Relaxed structures: Ba2FeNbO6

Biaxial strain was applied to Ba2FeNbO6 in the (110) plane. Positive strain is tensile. The atoms and the rest of the lattice relaxed, so that the only stress is the imposed one.

Ba2FeNbO6 (P4/mmm), -1.6% biaxial strain in the (110) plane, spin-polarized, relaxed in PBEsol (GPAW):
{"group": "Cmmm", "cell": {"a": 5.554, "b": 5.699, "c": 8.11}, "sites": [["Ba", "4k", 0, 0, 0.2302], ["Fe", "2b", 0, 0.5, 0], ["Nb", "2c", 0, 0.5, 0.5], ["O", "4e", 0.25, 0.25, 0], ["O", "4f", 0.25, 0.25, 0.5], ["O", "4l", 0, 0.5, 0.2596]]}

Ba2FeNbO6 (P4/mmm), -0.8% biaxial strain in the (110) plane, spin-polarized, relaxed in PBEsol (GPAW):
{"group": "Cmmm", "cell": {"a": 5.599, "b": 5.671, "c": 8.176}, "sites": [["Ba", "4k", 0, 0, 0.2301], ["Fe", "2b", 0, 0.5, 0], ["Nb", "2c", 0, 0.5, 0.5], ["O", "4e", 0.25, 0.25, 0], ["O", "4f", 0.25, 0.25, 0.5], ["O", "4l", 0, 0.5, 0.2612]]}

Ba2FeNbO6 (P4/mmm), +0.8% biaxial strain in the (110) plane, spin-polarized, relaxed in PBEsol (GPAW):
{"group": "Cmmm", "cell": {"a": 5.619, "b": 5.69, "c": 8.308}, "sites": [["Ba", "4l", 0, 0.5, 0.2299], ["Fe", "2a", 0, 0, 0], ["Nb", "2d", 0, 0, 0.5], ["O", "4e", 0.25, 0.25, 0], ["O", "4f", 0.25, 0.25, 0.5], ["O", "4k", 0, 0, 0.2641]]}

Ba2FeNbO6 (P4/mmm), +1.6% biaxial strain in the (110) plane, spin-polarized, relaxed in PBEsol (GPAW):
{"group": "Cmmm", "cell": {"a": 5.594, "b": 5.735, "c": 8.373}, "sites": [["Ba", "4l", 0, 0.5, 0.2298], ["Fe", "2a", 0, 0, 0], ["Nb", "2d", 0, 0, 0.5], ["O", "4e", 0.25, 0.25, 0], ["O", "4f", 0.25, 0.25, 0.5], ["O", "4k", 0, 0, 0.2655]]}

Ba2FeNbO6 (P4/mmm), +1.6% biaxial strain in the (110) plane, other dimensions held, spin-polarized, relaxed in PBEsol (GPAW):
{"group": "Cmmm", "cell": {"a": 5.645, "b": 5.735, "c": 8.373}, "sites": [["Ba", "4l", 0, 0.5, 0.2298], ["Fe", "2a", 0, 0, 0], ["Nb", "2d", 0, 0, 0.5], ["O", "4e", 0.25, 0.25, 0], ["O", "4f", 0.25, 0.25, 0.5], ["O", "4k", 0, 0, 0.2657]]}
